Relaxed structures: In4NPAs2

Hydrostatic pressure was applied to In4NPAs2. The atoms and the lattice relaxed at each pressure.

In4NPAs2 (P-42m), at 0.5 GPa, relaxed in PBEsol (Quantum ESPRESSO):
{"group": "P-42m", "cell": {"a": 5.73, "c": 5.753}, "sites": [["As", "2f", 0, 0.5, 0.5], ["In", "4n", 0.2277, 0.2277, 0.7804], ["N", "1a", 0, 0, 0], ["P", "1d", 0.5, 0.5, 0]]}

In4NPAs2 (P-42m), at 1 GPa, relaxed in PBEsol (Quantum ESPRESSO):
{"group": "P-42m", "cell": {"a": 5.717, "c": 5.74}, "sites": [["As", "2f", 0, 0.5, 0.5], ["In", "4n", 0.2276, 0.2276, 0.7805], ["N", "1a", 0, 0, 0], ["P", "1d", 0.5, 0.5, 0]]}

In4NPAs2 (P-42m), at 2 GPa, relaxed in PBEsol (Quantum ESPRESSO):
{"group": "P-42m", "cell": {"a": 5.693, "c": 5.715}, "sites": [["As", "2f", 0, 0.5, 0.5], ["In", "4n", 0.2276, 0.2276, 0.7805], ["N", "1a", 0, 0, 0], ["P", "1d", 0.5, 0.5, 0]]}
